Relaxed structures: Ru3Rh3Co2

Films of Ru3Rh3Co2 with (11-20) faces were cut to different thicknesses. Each has the bulk's composition, and bare surfaces. The in-plane lattice was held at the bulk's, and all atoms relaxed.

The (11-20) surface of Ru3Rh3Co2 (R-3m), 4.0 Å film, spin-polarized, relaxed in PBEsol:
24
Lattice="17.0554 0 0 -0.4082 4.5518 0 0 0 15.6385" pbc="T T F"
Ru 8.528 0 6.597
Rh 14.799 0.534 6.591
Ru 10.539 1.731 6.614
Rh -0.204 2.276 6.571
Ru 6.108 2.82 6.614
Rh 1.848 4.018 6.591
Co 4.188 1.12 6.706
Co 12.459 3.432 6.706
Rh 0 0 7.819
Ru 6.353 0.517 7.819
Co 12.648 1.163 7.819
Rh 2.057 1.753 7.819
Ru 8.324 2.276 7.819
Rh 14.59 2.799 7.819
Co 4 3.389 7.819
Ru 10.295 4.035 7.819
Co 4.188 1.12 8.933
Co 12.459 3.432 8.933
Ru 8.528 0 9.042
Rh 14.799 0.534 9.048
Ru 10.539 1.731 9.025
Ru 6.108 2.82 9.025
Rh 1.848 4.018 9.048
Rh -0.204 2.276 9.068

The (11-20) surface of Ru3Rh3Co2 (R-3m), 5.3 Å film, spin-polarized, relaxed in PBEsol:
32
Lattice="17.0554 0 0 -0.4082 4.5518 0 0 0 16.9578" pbc="T T F"
Ru 8.528 0 6.627
Rh 14.771 0.539 6.593
Rh -0.204 2.276 6.593
Rh 1.876 4.013 6.593
Ru 10.522 1.714 6.668
Ru 6.126 2.838 6.668
Co 4.178 1.147 6.794
Co 12.469 3.404 6.794
Rh 0 0 7.68
Ru 6.302 0.517 7.743
Ru 8.324 2.276 7.718
Ru 10.345 4.035 7.743
Co 12.689 1.139 7.79
Rh 2.017 1.722 7.759
Rh 14.63 2.829 7.759
Co 3.959 3.412 7.79
Ru 8.528 0 9.24
Rh 14.834 0.553 9.198
Co 4.163 1.136 9.168
Ru 10.549 1.759 9.214
Ru 6.098 2.792 9.214
Co 12.485 3.415 9.168
Rh 1.813 3.998 9.198
Rh -0.204 2.276 9.278
Co 12.673 1.129 10.164
Co 3.974 3.423 10.164
Ru 6.33 0.562 10.29
Ru 8.324 2.276 10.331
Ru 10.318 3.989 10.29
Rh 0 0 10.364
Rh 2.08 1.737 10.365
Rh 14.567 2.815 10.365

The (11-20) surface of Ru3Rh3Co2 (R-3m), 5.3 Å film, spin-polarized, relaxed in r2SCAN (doubtful):
32
Lattice="17.2275 0.0043 0 -0.4111 4.5848 0 0 0 16.9578" pbc="T T F"
Rh 14.922 0.489 6.546
Rh -0.206 2.292 6.529
Rh 1.895 4.1 6.546
Ru 8.614 0.002 6.618
Ru 10.611 1.701 6.66
Ru 6.205 2.888 6.66
Co 4.221 1.192 6.797
Co 12.596 3.397 6.797
Rh 0 0 7.712
Ru 6.381 0.54 7.746
Rh 2.046 1.801 7.75
Ru 8.408 2.295 7.705
Rh 14.771 2.788 7.75
Ru 10.435 4.049 7.746
Co 12.829 1.112 7.799
Co 3.987 3.477 7.799
Rh 14.976 0.495 9.208
Co 4.193 1.185 9.159
Ru 10.64 1.757 9.212
Rh -0.206 2.292 9.246
Ru 6.176 2.832 9.212
Co 12.624 3.404 9.159
Rh 1.84 4.094 9.208
Ru 8.614 0.002 9.253
Co 12.801 1.105 10.161
Co 4.015 3.484 10.161
Ru 6.411 0.596 10.298
Ru 8.408 2.295 10.34
Ru 10.406 3.993 10.298
Rh 0 0 10.429
Rh 2.1 1.808 10.412
Rh 14.716 2.781 10.412

The (11-20) surface of Ru3Rh3Co2 (R-3m), 6.6 Å film, spin-polarized, relaxed in PBEsol:
40
Lattice="17.0554 0 0 -0.4082 4.5518 0 0 0 18.277" pbc="T T F"
Ru 8.528 0 6.592
Rh 14.772 0.557 6.588
Ru 10.558 1.734 6.638
Rh -0.204 2.276 6.571
Ru 6.089 2.818 6.638
Rh 1.875 3.995 6.588
Co 4.184 1.112 6.786
Co 12.463 3.44 6.786
Rh 0 0 7.738
Ru 8.324 2.276 7.696
Ru 6.328 0.525 7.78
Rh 2.044 1.72 7.773
Rh 14.603 2.831 7.773
Ru 10.319 4.027 7.78
Co 12.671 1.162 7.856
Co 3.976 3.39 7.856
Ru 8.528 0 9.139
Rh 14.822 0.555 9.139
Co 4.155 1.144 9.139
Ru 10.551 1.744 9.139
Rh -0.204 2.276 9.139
Ru 6.096 2.807 9.139
Co 12.493 3.407 9.139
Rh 1.825 3.997 9.139
Co 12.671 1.162 10.421
Co 3.976 3.39 10.421
Rh 0 0 10.54
Ru 6.328 0.525 10.497
Rh 2.044 1.72 10.504
Rh 14.603 2.831 10.504
Ru 10.319 4.027 10.497
Ru 8.324 2.276 10.581
Co 4.184 1.112 11.491
Co 12.463 3.44 11.491
Ru 10.558 1.734 11.639
Ru 6.089 2.818 11.639
Ru 8.528 0 11.685
Rh 14.772 0.557 11.689
Rh -0.204 2.276 11.706
Rh 1.875 3.995 11.689

The (11-20) surface of Ru3Rh3Co2 (R-3m), 6.6 Å film, spin-polarized, relaxed in r2SCAN (doubtful):
40
Lattice="17.2275 0.0043 0 -0.4111 4.5848 0 0 0 18.277" pbc="T T F"
Ru 8.614 0.002 6.576
Rh 14.908 0.528 6.574
Ru 10.642 1.735 6.63
Rh -0.206 2.292 6.564
Ru 6.175 2.854 6.63
Rh 1.909 4.061 6.574
Co 4.232 1.128 6.781
Co 12.584 3.461 6.781
Rh 0 0 7.724
Ru 8.408 2.295 7.672
Ru 6.411 0.543 7.769
Rh 2.075 1.764 7.753
Rh 14.741 2.825 7.753
Ru 10.405 4.046 7.769
Co 12.802 1.161 7.867
Co 4.014 3.428 7.867
Ru 8.614 0.002 9.139
Rh 14.974 0.533 9.139
Co 4.208 1.15 9.139
Ru 10.621 1.765 9.139
Rh -0.206 2.292 9.139
Ru 6.196 2.824 9.139
Co 12.609 3.439 9.139
Rh 1.843 4.056 9.139
Co 12.802 1.161 10.41
Co 4.014 3.428 10.41
Ru 6.411 0.543 10.508
Rh 2.075 1.764 10.524
Rh 14.741 2.825 10.524
Ru 10.405 4.046 10.508
Rh 0 0 10.553
Ru 8.408 2.295 10.605
Co 4.232 1.128 11.496
Co 12.584 3.461 11.496
Ru 10.642 1.735 11.647
Ru 6.175 2.854 11.647
Ru 8.614 0.002 11.701
Rh 14.908 0.528 11.703
Rh -0.206 2.292 11.713
Rh 1.909 4.061 11.703
